Computed properties of GeSn3S3Se5 (P3m1)

This crystal was derived from TiSn3S3Se5 (P3m1; itself made from SnSe2 by substitution) by replacing Ti by Ge.

How was it computed?
The geometry is from rev-vdW-DF2 (VASP, 500 eV cutoff) under symmetry constraints. Single-point runs followed with the hybrid HSE03 (VASP) and r2SCAN+rVV10 (VASP).

Computing times, on virtual CPUs of a shared server
Method | k-points | One run
rev-vdW-DF2 (VASP) | 9×9×1 | 1.9 min on 8 CPUs
r2SCAN+rVV10 (VASP) | 9×9×1 | 33 min on 2 CPUs
HSE03 (VASP) | 5×5×1 | 8.4 min on 8 CPUs
One run is the wall time to compute the 12-atom cell from scratch, at fixed geometry with those k-points, plus any analysis of its bands, orbitals and charges, which differs between methods.

The HSE03 k-mesh misses a band edge, which was reached by a step of 0.18 eV along the rev-vdW-DF2 bands. The formation energy's elemental references include the S8 molecule. In r2SCAN+rVV10, the conduction edge lies off the points of symmetry and was only roughly located, which at times puts the electron mass 10% or more off. In r2SCAN+rVV10, the valence edge lies off the points of symmetry and was only roughly located, which at times puts the hole mass 10% or more off.

Where are the atoms?
The crystal is trigonal (P3m1). Its primitive cell in POSCAR format:
GeSn3S3Se5
1.0
-1.871 -3.2407 0
3.7421 0 0
0 0 23.9027
S Ge Se Sn
3 1 5 3
Direct
0.6667 0.3333 0.9342
0.3333 0.6667 0.5589
0.3333 0.6667 0.3214
0 0 0.5027
0.3333 0.6667 0.8121
0.6667 0.3333 0.6749
0.6667 0.3333 0.4413
0.3333 0.6667 0.0643
0.6667 0.3333 0.1912
0 0 0.996
0 0 0.7434
0 0 0.2596

Ge has 3 S at 2.54 and 3 Se at 2.61 Å.

What does the calculation predict?
Property | Method and value
Band gap (eV) | rev-vdW-DF2 gives 0.13, HSE03 gives 0.49, r2SCAN+rVV10 gives 0.31
Formation energy (eV/atom) | rev-vdW-DF2 gives −0.323
Volume per atom (Å³) | rev-vdW-DF2 gives 24.16
Harmonic-mean electron mass (m_e) | r2SCAN+rVV10 gives 0.492
Harmonic-mean hole mass (m_e) | r2SCAN+rVV10 gives 0.72

Local-orbital LDA in the program SIESTA disagrees on the volume per atom, giving 22.42 Å³.